MgPb4S5 (Immm)

The starting structure is that of PbS (Fm-3m), with 1/5 of the Pb replaced by Mg in one ordered arrangement.

r2SCAN: meta-GGA DFT (our DFT code), gave the structure
HSE06: hybrid DFT (our DFT code), at the r2SCAN geometry
PBEsol: plane-wave DFT (our DFT code), relaxed for itself

Computing times, on virtual CPUs of a shared AMD EPYC server
Method | k-points | One run
r2SCAN (our DFT code) | 7×7×7 | 88 s on 1 CPU
r2SCAN (GPAW) | 7×7×7 | not given
PBEsol (our DFT code) | 7×7×7 | 65 s on 1 CPU
GLLB-SC (GPAW) | 7×7×7 | not given
HSE06 (our DFT code) | 4×4×4 | 95 s on 2 CPUs
N12-SX (VASP) | 4×4×4 | not given
One run is the wall time to compute the 10-atom cell from scratch, at fixed geometry with those k-points, plus any analysis of its bands, orbitals and charges, which differs between methods.

Spin-orbit coupling is left out of the properties listed below, though the crystal holds Pb. The formation energy's elemental references include the S8 molecule.

data_MgPb4S5
_symmetry_space_group_name_H-M 'Immm'
_symmetry_Int_Tables_number 71
_cell_length_a 4.062
_cell_length_b 5.89
_cell_length_c 20.879
_cell_angle_alpha 90
_cell_angle_beta 90
_cell_angle_gamma 90
loop_
_atom_site_label
_atom_site_fract_x
_atom_site_fract_y
_atom_site_fract_z
Mg1 0 0 0
S1 0 0.5 0
S2 0.5 0 0.0833
S3 0 0.5 0.2048
Pb1 0 0 0.4032
Pb2 0 0 0.1964

At 0 K, PBEsol finds it unstable, with imaginary vibration at the zone centre (down to 92i cm⁻¹).

Property | r2SCAN | HSE06 | PBEsol
Band gap (eV) | 0.74 | 0.93 | 0.36
Formation energy (eV/atom) | −0.843 | n/a | −0.707
Volume per atom (Å³) | 24.97 | n/a | 24.18
Bulk modulus (GPa) | n/a | n/a | 61
Harmonic-mean electron mass (m_e) | 0.240 | n/a | 0.206
Harmonic-mean hole mass (m_e) | 0.27 | n/a | 0.28

In r2SCAN the gap is indirect; the valence edge is mainly S p and Pb s. AK13 in the program VASP disagrees on the band gap, giving 1.66 eV. GLLB-SC in the program GPAW disagrees on the band gap, giving 1.21 eV.